Relaxed structures: CAuClSe

Biaxial strain was applied to CAuClSe in the (010) plane. Positive strain is tensile. Indices refer to the conventional cell of the ordered crystal (Cmcm). The atoms and the rest of the lattice relaxed, so that the only stress is the imposed one.

CAuClSe (Cmcm), relaxed in HSE06+D3 (VASP):
{"group": "Cmcm", "cell": {"a": 4.151, "b": 17.18, "c": 6.626}, "sites": [["Au", "4c", 0, 0.2899, 0.25], ["C", "4c", 0, 0.1803, 0.25], ["Cl", "4c", 0, 0.4214, 0.25], ["Se", "4c", 0, 0.0848, 0.25]]}

CAuClSe (Cmcm), relaxed in rVV10 (our DFT code):
{"group": "Cmcm", "cell": {"a": 3.884, "b": 17.269, "c": 6.188}, "sites": [["Au", "4c", 0, 0.2886, 0.25], ["C", "4c", 0, 0.1786, 0.25], ["Cl", "4c", 0, 0.4228, 0.25], ["Se", "4c", 0, 0.082, 0.25]]}

CAuClSe (Cmcm), relaxed in r2SCAN+D3(BJ) (our DFT code):
{"group": "Cmcm", "cell": {"a": 3.916, "b": 17.23, "c": 6.259}, "sites": [["Au", "4c", 0, 0.2889, 0.25], ["C", "4c", 0, 0.1803, 0.25], ["Cl", "4c", 0, 0.421, 0.25], ["Se", "4c", 0, 0.0847, 0.25]]}

CAuClSe (Cmcm), -0.5% biaxial strain in the (010) plane, relaxed in HSE06+D3 (VASP):
{"group": "Cmcm", "cell": {"a": 4.131, "b": 17.189, "c": 6.598}, "sites": [["Au", "4c", 0, 0.2902, 0.25], ["C", "4c", 0, 0.1807, 0.25], ["Cl", "4c", 0, 0.4217, 0.25], ["Se", "4c", 0, 0.0852, 0.25]]}

CAuClSe (Cmcm), -0.5% biaxial strain in the (010) plane, relaxed in rVV10 (our DFT code):
{"group": "Cmcm", "cell": {"a": 3.864, "b": 17.298, "c": 6.158}, "sites": [["Au", "4c", 0, 0.2888, 0.25], ["C", "4c", 0, 0.1789, 0.25], ["Cl", "4c", 0, 0.4229, 0.25], ["Se", "4c", 0, 0.0825, 0.25]]}

CAuClSe (Cmcm), -0.5% biaxial strain in the (010) plane, relaxed in r2SCAN+D3(BJ) (our DFT code):
{"group": "Cmcm", "cell": {"a": 3.895, "b": 17.249, "c": 6.227}, "sites": [["Au", "4c", 0, 0.29, 0.25], ["C", "4c", 0, 0.1815, 0.25], ["Cl", "4c", 0, 0.4221, 0.25], ["Se", "4c", 0, 0.086, 0.25]]}

CAuClSe (Cmcm), -1% biaxial strain in the (010) plane, relaxed in HSE06+D3 (VASP):
{"group": "Cmcm", "cell": {"a": 4.11, "b": 17.22, "c": 6.565}, "sites": [["Au", "4c", 0, 0.2901, 0.25], ["C", "4c", 0, 0.1807, 0.25], ["Cl", "4c", 0, 0.4213, 0.25], ["Se", "4c", 0, 0.0854, 0.25]]}

CAuClSe (Cmcm), -1% biaxial strain in the (010) plane, relaxed in rVV10 (our DFT code):
{"group": "Cmcm", "cell": {"a": 3.844, "b": 17.317, "c": 6.127}, "sites": [["Au", "4c", 0, 0.2892, 0.25], ["C", "4c", 0, 0.1794, 0.25], ["Cl", "4c", 0, 0.4232, 0.25], ["Se", "4c", 0, 0.0831, 0.25]]}

CAuClSe (Cmcm), -1% biaxial strain in the (010) plane, relaxed in r2SCAN+D3(BJ) (our DFT code):
{"group": "Cmcm", "cell": {"a": 3.876, "b": 17.267, "c": 6.195}, "sites": [["Au", "4c", 0, 0.2899, 0.25], ["C", "4c", 0, 0.1815, 0.25], ["Cl", "4c", 0, 0.4219, 0.25], ["Se", "4c", 0, 0.0861, 0.25]]}

CAuClSe (Cmcm), -1.5% biaxial strain in the (010) plane, relaxed in HSE06+D3 (VASP):
{"group": "Cmcm", "cell": {"a": 4.089, "b": 17.24, "c": 6.532}, "sites": [["Au", "4c", 0, 0.2902, 0.25], ["C", "4c", 0, 0.1809, 0.25], ["Cl", "4c", 0, 0.4213, 0.25], ["Se", "4c", 0, 0.0857, 0.25]]}

CAuClSe (Cmcm), -1.5% biaxial strain in the (010) plane, relaxed in rVV10 (our DFT code):
{"group": "Cmcm", "cell": {"a": 3.825, "b": 17.34, "c": 6.096}, "sites": [["Au", "4c", 0, 0.2895, 0.25], ["C", "4c", 0, 0.1799, 0.25], ["Cl", "4c", 0, 0.4235, 0.25], ["Se", "4c", 0, 0.0837, 0.25]]}

CAuClSe (Cmcm), -1.5% biaxial strain in the (010) plane, relaxed in r2SCAN+D3(BJ) (our DFT code):
{"group": "Cmcm", "cell": {"a": 3.856, "b": 17.285, "c": 6.164}, "sites": [["Au", "4c", 0, 0.2904, 0.25], ["C", "4c", 0, 0.182, 0.25], ["Cl", "4c", 0, 0.4222, 0.25], ["Se", "4c", 0, 0.0867, 0.25]]}

CAuClSe (Cmcm), -1.5% biaxial strain in the (010) plane, other dimensions held, relaxed in HSE06+D3 (VASP):
{"group": "Cmcm", "cell": {"a": 4.089, "b": 17.181, "c": 6.532}, "sites": [["Au", "4c", 0, 0.2902, 0.25], ["C", "4c", 0, 0.1806, 0.25], ["Cl", "4c", 0, 0.4218, 0.25], ["Se", "4c", 0, 0.0851, 0.25]]}

CAuClSe (Cmcm), -1.5% biaxial strain in the (010) plane, other dimensions held, relaxed in rVV10 (our DFT code):
{"group": "Cmcm", "cell": {"a": 3.825, "b": 17.269, "c": 6.096}, "sites": [["Au", "4c", 0, 0.2895, 0.25], ["C", "4c", 0, 0.1795, 0.25], ["Cl", "4c", 0, 0.4239, 0.25], ["Se", "4c", 0, 0.0829, 0.25]]}

CAuClSe (Cmcm), -1.5% biaxial strain in the (010) plane, other dimensions held, relaxed in r2SCAN+D3(BJ) (our DFT code):
{"group": "Cmcm", "cell": {"a": 3.856, "b": 17.232, "c": 6.164}, "sites": [["Au", "4c", 0, 0.2905, 0.25], ["C", "4c", 0, 0.1818, 0.25], ["Cl", "4c", 0, 0.4227, 0.25], ["Se", "4c", 0, 0.0862, 0.25]]}
